Relaxed structures: ScAg5

In ScAg5, every Sc atom was replaced by Ti, Zr or Hf. Each began in the structure of ScAg5, and the atoms and the lattice relaxed within its symmetry.

ScAg5 (P-62m), relaxed in PBEsol (our DFT code):
{"group": "P-62m", "cell": {"a": 5.0, "c": 4.782}, "sites": [["Ag", "2c", "1/3", "2/3", 0], ["Ag", "3g", 0, 0.6632, 0.5], ["Sc", "1a", 0, 0, 0]]}

ScAg5 (P-62m), relaxed in LDA (Quantum ESPRESSO):
{"group": "P-62m", "cell": {"a": 4.936, "c": 4.723}, "sites": [["Ag", "2c", "1/3", "2/3", 0], ["Ag", "3g", 0, 0.6634, 0.5], ["Sc", "1a", 0, 0, 0]]}

ScAg5 (P-62m), relaxed in SOGGA11 (VASP):
{"group": "P-62m", "cell": {"a": 5.165, "c": 4.953}, "sites": [["Ag", "2c", "1/3", "2/3", 0], ["Ag", "3g", 0, 0.664, 0.5], ["Sc", "1a", 0, 0, 0]]}

ScAg5 (P-62m), relaxed in r2SCAN+SOC (our DFT code):
{"group": "P-62m", "cell": {"a": 5.052, "c": 4.84}, "sites": [["Ag", "2c", "1/3", "2/3", 0], ["Ag", "3g", 0, 0.6637, 0.5], ["Sc", "1a", 0, 0, 0]]}

ScAg5 (P-62m), relaxed in HSE06 (our DFT code):
{"group": "P-62m", "cell": {"a": 5.088, "c": 4.882}, "sites": [["Ag", "2c", "1/3", "2/3", 0], ["Ag", "3g", 0, 0.6636, 0.5], ["Sc", "1a", 0, 0, 0]]}

TiAg5 (P-62m), relaxed in PBEsol (our DFT code):
{"group": "P-62m", "cell": {"a": 4.902, "c": 4.754}, "sites": [["Ag", "2c", "1/3", "2/3", 0], ["Ag", "3g", 0, 0.6706, 0.5], ["Ti", "1a", 0, 0, 0]]}

TiAg5 (P-62m), relaxed in SOGGA11 (VASP):
{"group": "P-62m", "cell": {"a": 5.045, "c": 4.911}, "sites": [["Ag", "2c", "1/3", "2/3", 0], ["Ag", "3g", 0, 0.6723, 0.5], ["Ti", "1a", 0, 0, 0]]}

TiAg5 (P-62m), relaxed in r2SCAN+SOC (our DFT code):
{"group": "P-62m", "cell": {"a": 4.947, "c": 4.812}, "sites": [["Ag", "2c", "1/3", "2/3", 0], ["Ag", "3g", 0, 0.671, 0.5], ["Ti", "1a", 0, 0, 0]]}

TiAg5 (P-62m), relaxed in HSE06 (our DFT code):
{"group": "P-62m", "cell": {"a": 4.965, "c": 4.856}, "sites": [["Ag", "2c", "1/3", "2/3", 0], ["Ag", "3g", 0, 0.6714, 0.5], ["Ti", "1a", 0, 0, 0]]}

ZrAg5 (P-62m), relaxed in PBEsol (our DFT code):
{"group": "P-62m", "cell": {"a": 4.979, "c": 4.86}, "sites": [["Ag", "2c", "1/3", "2/3", 0], ["Ag", "3g", 0, 0.6647, 0.5], ["Zr", "1a", 0, 0, 0]]}

ZrAg5 (P-62m), relaxed in SOGGA11 (VASP):
{"group": "P-62m", "cell": {"a": 5.11, "c": 5.034}, "sites": [["Ag", "2c", "1/3", "2/3", 0], ["Ag", "3g", 0, 0.6676, 0.5], ["Zr", "1a", 0, 0, 0]]}

ZrAg5 (P-62m), relaxed in r2SCAN+SOC (our DFT code):
{"group": "P-62m", "cell": {"a": 5.028, "c": 4.922}, "sites": [["Ag", "2c", "1/3", "2/3", 0], ["Ag", "3g", 0, 0.6649, 0.5], ["Zr", "1a", 0, 0, 0]]}

ZrAg5 (P-62m), relaxed in HSE06 (our DFT code):
{"group": "P-62m", "cell": {"a": 5.046, "c": 4.96}, "sites": [["Ag", "2c", "1/3", "2/3", 0], ["Ag", "3g", 0, 0.6654, 0.5], ["Zr", "1a", 0, 0, 0]]}

HfAg5 (P-62m), relaxed in PBEsol (our DFT code):
{"group": "P-62m", "cell": {"a": 4.969, "c": 4.832}, "sites": [["Ag", "2c", "1/3", "2/3", 0], ["Ag", "3g", 0, 0.6671, 0.5], ["Hf", "1a", 0, 0, 0]]}

HfAg5 (P-62m), relaxed in LDA (Quantum ESPRESSO):
{"group": "P-62m", "cell": {"a": 4.912, "c": 4.773}, "sites": [["Ag", "2c", "1/3", "2/3", 0], ["Ag", "3g", 0, 0.667, 0.5], ["Hf", "1a", 0, 0, 0]]}

HfAg5 (P-62m), relaxed in SOGGA11 (VASP):
{"group": "P-62m", "cell": {"a": 5.101, "c": 4.997}, "sites": [["Ag", "2c", "1/3", "2/3", 0], ["Ag", "3g", 0, 0.6704, 0.5], ["Hf", "1a", 0, 0, 0]]}

HfAg5 (P-62m), relaxed in r2SCAN+SOC (our DFT code):
{"group": "P-62m", "cell": {"a": 5.012, "c": 4.89}, "sites": [["Ag", "2c", "1/3", "2/3", 0], ["Ag", "3g", 0, 0.668, 0.5], ["Hf", "1a", 0, 0, 0]]}

HfAg5 (P-62m), relaxed in HSE06 (our DFT code):
{"group": "P-62m", "cell": {"a": 5.043, "c": 4.923}, "sites": [["Ag", "2c", "1/3", "2/3", 0], ["Ag", "3g", 0, 0.6674, 0.5], ["Hf", "1a", 0, 0, 0]]}

TiAg5 (P-62m), held on the lattice of ScAg5, relaxed in r2SCAN (our DFT code):
{"group": "P-62m", "cell": {"a": 5.054, "c": 4.842}, "sites": [["Ag", "2c", "1/3", "2/3", 0], ["Ag", "3g", 0, 0.6724, 0.5], ["Ti", "1a", 0, 0, 0]]}

TiAg5 (P-62m), held on the lattice of ScAg5, relaxed in PBEsol (our DFT code):
{"group": "P-62m", "cell": {"a": 5.0, "c": 4.782}, "sites": [["Ag", "2c", "1/3", "2/3", 0], ["Ag", "3g", 0, 0.6716, 0.5], ["Ti", "1a", 0, 0, 0]]}

TiAg5 (P-62m), held on the lattice of ScAg5, relaxed in SOGGA11 (VASP):
{"group": "P-62m", "cell": {"a": 5.165, "c": 4.953}, "sites": [["Ag", "2c", "1/3", "2/3", 0], ["Ag", "3g", 0, 0.6743, 0.5], ["Ti", "1a", 0, 0, 0]]}

TiAg5 (P-62m), held on the lattice of ScAg5, relaxed in r2SCAN+SOC (our DFT code):
{"group": "P-62m", "cell": {"a": 5.052, "c": 4.84}, "sites": [["Ag", "2c", "1/3", "2/3", 0], ["Ag", "3g", 0, 0.6724, 0.5], ["Ti", "1a", 0, 0, 0]]}

TiAg5 (P-62m), held on the lattice of ScAg5, relaxed in HSE06 (our DFT code):
{"group": "P-62m", "cell": {"a": 5.088, "c": 4.881}, "sites": [["Ag", "2c", "1/3", "2/3", 0], ["Ag", "3g", 0, 0.673, 0.5], ["Ti", "1a", 0, 0, 0]]}
